Relaxed structures: La2Rh2Bi

The outermost plane of La on both faces of a (100) film of La2Rh2Bi was replaced by Ce, Pr or Nd. The film has 10 atoms in its cell. They relaxed, at the in-plane lattice that an earlier step gave it.

A (100) film of La2Rh2Bi, about 8 Å thick (on the ordered crystal's own axes), relaxed in PBEsol (VASP) (doubtful):
10
Lattice="7.683 0 0 0 3.9006 0 0 0 19.4937" pbc="T T F"
La 4.704 0 6.572
Bi 0.38 1.95 7.174
Rh 3.154 1.95 7.285
Rh 4.585 1.95 9.504
La 2.543 0 9.65
La 6.385 0 9.844
Rh 0.744 1.95 9.99
Rh 6.995 1.95 12.208
Bi 4.222 1.95 12.319
La 0.862 0 12.922

A (100) film of La2Rh2Bi, about 8 Å thick (on the ordered crystal's own axes), with Ce for the outermost La, spin-polarized, relaxed in PBEsol (VASP) (doubtful):
10
Lattice="7.683 0 0 0 3.9006 0 0 0 19.3529" pbc="T T F"
Ce 4.787 0 6.6
Rh 3.219 1.95 7.071
Bi 0.339 1.95 7.175
Rh 4.525 1.95 9.33
La 2.497 0 9.514
La 6.338 0 9.839
Rh 0.684 1.95 10.023
Bi 4.18 1.95 12.178
Rh 7.061 1.95 12.282
Ce 0.945 0 12.753

A (100) film of La2Rh2Bi, about 8 Å thick (on the ordered crystal's own axes), with Pr for the outermost La, spin-polarized, relaxed in PBEsol (VASP):
10
Lattice="7.683 0 0 0 3.9006 0 0 0 19.3529" pbc="T T F"
Pr 4.819 0 6.585
Rh 3.203 1.95 7.068
Bi 0.335 1.95 7.206
Rh 4.527 1.95 9.323
La 2.482 0 9.451
La 6.324 0 9.902
Rh 0.686 1.95 10.03
Bi 4.176 1.95 12.147
Rh 7.044 1.95 12.284
Pr 0.978 0 12.767

A (100) film of La2Rh2Bi, about 8 Å thick (on the ordered crystal's own axes), with Nd for the outermost La, spin-polarized, relaxed in PBEsol (VASP):
10
Lattice="7.683 0 0 0 3.9006 0 0 0 19.3529" pbc="T T F"
Nd 4.889 0 6.594
Rh 3.158 1.95 7.029
Bi 0.302 1.95 7.29
Rh 4.534 1.95 9.26
La 2.483 0 9.364
La 6.324 0 9.989
Rh 0.693 1.95 10.093
Bi 4.144 1.95 12.063
Rh 7 1.95 12.323
Nd 1.047 0 12.759
